Computed properties of Ca4Sn2N (I41/amd)

The starting structure is a calculated one, made by putting other elements into a structure from the Materials Project or the Crystallography Open Database and relaxing it with the learned potential PET-OMat.

Method
Our DFT code relaxed the cell in r2SCAN, with our DFT code's soft PAW datasets, plane waves to 500 eV, Gaussian smearing of 0.1 eV. That geometry also served for the hybrid HSE06 (our DFT code). A copy was also relaxed with PBEsol (our DFT code) and the machine-learned potential PET-OMAD-S.

Computing times, on virtual CPUs of a shared AMD EPYC server
Method | k-points | One run
r2SCAN (our DFT code) | 7×7×7 | 2.1 min on 1 CPU
r2SCAN (VASP) | 7×7×7 | not given
PBEsol (our DFT code) | 7×7×7 | 75 s on 1 CPU
TM (VASP) | 7×7×7 | not given
r2SCAN (our DFT code, second run) | 7×7×7 | 78 s on 1 CPU
HSE06 (our DFT code) | 7×7×7 | 3.4 min on 16 CPUs
HSEsol (our DFT code) | 7×7×7 | 4.1 min on 16 CPUs
PET-OMAD-S | n/a | under 1 s on 1 CPU
One run is the wall time to compute the 14-atom cell from scratch, at fixed geometry with those k-points, plus any analysis of its bands, orbitals and charges, which differs between methods.

HSE06 tends to make a metal's bands too wide and its moments too large, so a GGA is often nearer to measurement. The density of states is a broadened average over interpolated bands, and can be 20% or more from the value at the Fermi level itself.

Structure
{"space_group": "I41/amd (No. 141, origin choice 1)", "abc_angstrom": [4.873, 4.873, 28.958], "angles": [90, 90, 90], "sites": [["N", "4b", 0, 0, 0.5], ["Ca", "8e", 0, 0, 0.2524], ["Ca", "8e", 0, 0, 0.4181], ["Sn", "8e", 0, 0, 0.0857]]}

Stability
At 0 K, PBEsol finds it unstable against strain.

Properties
Property | Method and value
Formation energy (eV/atom) | r2SCAN gives −0.856, PBEsol gives −0.820, PET-OMAD-S gives −0.848
Volume per atom (Å³) | r2SCAN gives 24.56, PBEsol gives 23.87, PET-OMAD-S gives 23.85
Density of states within 0.4 eV of E_F (states/eV per atom) | r2SCAN gives 0.46, HSE06 gives 0.40, PBEsol gives 0.48
Highest phonon at Γ (cm⁻¹) | PBEsol gives 387, PET-OMAD-S gives 393

It has no band gap in r2SCAN. It has none in HSE06 or HSEsol either.